PtRu3Ge2Si2 (Amm2)

PtRu3Ge2Si2 was built from PtNi3Ge2Si2 (Amm2; itself made from NiSi by substitution) by replacing Ni by Ru.

Method
PBE: plane-wave DFT, gave the structure
MACE-MPA-0: machine-learned potential, relaxed for itself

Computing times, on virtual CPUs of a shared Intel Xeon (Granite Rapids) server
Method | k-points | One run
PBE | 11×7×7 | 2.3 min on 1 CPU
r2SCAN+rVV10 | 11×7×7 | 2.7 min on 1 CPU
MACE-MPA-0 | n/a | under 1 s on 1 CPU
One run is the wall time to compute the 8-atom cell from scratch, at fixed geometry with those k-points, plus any analysis of its bands, orbitals and charges, which differs between methods.

The cell's proportions changed by 23% as it relaxed. The density of states is a broadened average over interpolated bands, and can be 20% or more from the value at the Fermi level itself.

Structure
The crystal is orthorhombic, Amm2 (No. 38), with a = 3.722 Å, b = 5.852 Å, c = 10.542 Å. Its sites are Si 4e (1/2, 0.265, 0.4213); Ru 4e (1/2, 0.249, 0.1578), 2a (0, 0, 0.8381); Ge 2a (0, 0, 0.0764), 2a (0, 0, 0.5866); Pt 2a (0, 0, 0.3407).

Properties
Formation energy (eV/atom): PBE gives −0.293, MACE-MPA-0 gives −0.318
Volume per atom (Å³): PBE gives 14.35, MACE-MPA-0 gives 14.25
Bulk modulus (GPa): MACE-MPA-0 gives 170
Density of states at E_F (states/eV per atom): PBE gives 0.43

It has no band gap in PBE, and the states at the Fermi level are mainly Ru d.

Stability
At 0 K, MACE-MPA-0 finds no imaginary vibration in a supercell of 64 atoms.